BeZn2Cu3 (P-3m1)

BeZn2Cu3 was derived from BeCu (Pm-3m) by replacing 66.7% of the Be by Zn in an ordered pattern.

How was it computed?
PBEsol: plane-wave DFT (VASP), gave the structure
PET-OMAD-S: machine-learned potential, relaxed for itself

Computing times, on virtual CPUs of a shared Intel Xeon server
Method | k-points | One run
PBEsol (VASP) | 12×12×8 | 1.8 min on 1 CPU
LAK (VASP) | 12×12×8 | 3.2 min on 4 CPUs
PET-OMAD-S | n/a | under 1 s on 1 CPU
One run is the wall time to compute the 6-atom cell from scratch, at fixed geometry with those k-points, plus any analysis of its bands, orbitals and charges, which differs between methods.

PBEsol: This metal's shear constants change too much with the k-mesh or smearing to give. The thermal expansion is from quasi-harmonic theory to first order, for the perfect crystal. Against 85 measured crystals, PBEsol's mean coefficient was typically 8% off in insulators and 12% in metals, mostly too low, and one time in ten a quarter off or more. The phonons were computed in supercells, with k-meshes of their own and a smearing of 0.3 eV. The heat capacity is that of harmonic phonons and any free electrons at the static lattice, with the work of expansion. Against 97 measured crystals, PBEsol's heat capacity was typically 1.5% off, and one time in ten 5% or more.

Where are the atoms?
The crystal is trigonal (P-3m1). Its primitive cell in fractional coordinates:
a, b, c = 4.012, 4.012, 4.956 Å; α, β, γ = 90°, 90°, 120°
Zn 0 0 0.0022
Zn 0.3333 0.6667 0.3311
Be 0.6667 0.3333 0.6667
Cu 0 0 0.5155
Cu 0.3333 0.6667 0.8178
Cu 0.6667 0.3333 0.1667

What does the calculation predict?
Property | Method and value
Formation energy (eV/atom) | PBEsol gives −0.058
Volume per atom (Å³) | PBEsol gives 11.52, PET-OMAD-S gives 11.48
Mean linear thermal expansion coefficient at 300 K (10⁻⁶/K) | PBEsol gives 17.4
Heat capacity at constant pressure at 300 K (J/(K·mol of atoms)) | PBEsol gives 24.1

It has no band gap in PBEsol.

What is known of its stability?
At 0 K, PBEsol finds no imaginary vibration at the zone centre, though PET-OMAD-S finds a vibration that is very soft or unstable. Its PBEsol energy of mixing from BeCu and ZnCu in the Pm-3m structure is +50 meV/atom.